Relaxed structures: MgHgZnTe3

In MgHgZnTe3, every Mg atom was replaced by Ca or Cd. Each began in the structure of MgHgZnTe3, and the atoms and the lattice relaxed within its symmetry.

MgHgZnTe3 (P3m1), relaxed in PBEsol (VASP):
{"group": "P3m1", "cell": {"a": 4.476, "c": 11.037}, "sites": [["Hg", "1a", 0, 0, 0.0092], ["Mg", "1b", "1/3", "2/3", 0.6606], ["Te", "1a", 0, 0, 0.2626], ["Te", "1b", "1/3", "2/3", 0.9129], ["Te", "1c", "2/3", "1/3", 0.572], ["Zn", "1c", "2/3", "1/3", 0.3327]]}

MgHgZnTe3 (P3m1), relaxed in LDA (Quantum ESPRESSO):
{"group": "P3m1", "cell": {"a": 4.426, "c": 10.924}, "sites": [["Hg", "1a", 0, 0, 0.0096], ["Mg", "1b", "1/3", "2/3", 0.6604], ["Te", "1a", 0, 0, 0.2631], ["Te", "1b", "1/3", "2/3", 0.9122], ["Te", "1c", "2/3", "1/3", 0.572], ["Zn", "1c", "2/3", "1/3", 0.3327]]}

CaHgZnTe3 (P3m1), unstable to distortion according to a learned potential, relaxed in LDA (Quantum ESPRESSO):
{"group": "P3m1", "cell": {"a": 4.47, "c": 11.575}, "sites": [["Ca", "1b", "1/3", "2/3", 0.6679], ["Hg", "1a", 0, 0, 0.0208], ["Te", "1a", 0, 0, 0.2601], ["Te", "1b", "1/3", "2/3", 0.9292], ["Te", "1c", "2/3", "1/3", 0.5488], ["Zn", "1c", "2/3", "1/3", 0.3231]]}

CdHgZnTe3 (P3m1), relaxed in LDA (Quantum ESPRESSO):
{"group": "P3m1", "cell": {"a": 4.444, "c": 10.942}, "sites": [["Cd", "1b", "1/3", "2/3", 0.6619], ["Hg", "1a", 0, 0, 0.0098], ["Te", "1a", 0, 0, 0.2634], ["Te", "1b", "1/3", "2/3", 0.9143], ["Te", "1c", "2/3", "1/3", 0.5694], ["Zn", "1c", "2/3", "1/3", 0.3312]]}

CdHgZnTe3 (P3m1), held on the lattice of MgHgZnTe3, relaxed in PBEsol (VASP):
{"group": "P3m1", "cell": {"a": 4.476, "c": 11.037}, "sites": [["Cd", "1b", "1/3", "2/3", 0.6621], ["Hg", "1a", 0, 0, 0.0096], ["Te", "1a", 0, 0, 0.2629], ["Te", "1b", "1/3", "2/3", 0.9147], ["Te", "1c", "2/3", "1/3", 0.5693], ["Zn", "1c", "2/3", "1/3", 0.3314]]}

CdHgZnTe3 (P3m1), held on the lattice of MgHgZnTe3, relaxed in LDA (Quantum ESPRESSO):
{"group": "P3m1", "cell": {"a": 4.426, "c": 10.924}, "sites": [["Cd", "1b", "1/3", "2/3", 0.6618], ["Hg", "1a", 0, 0, 0.0102], ["Te", "1a", 0, 0, 0.2635], ["Te", "1b", "1/3", "2/3", 0.914], ["Te", "1c", "2/3", "1/3", 0.5692], ["Zn", "1c", "2/3", "1/3", 0.3313]]}
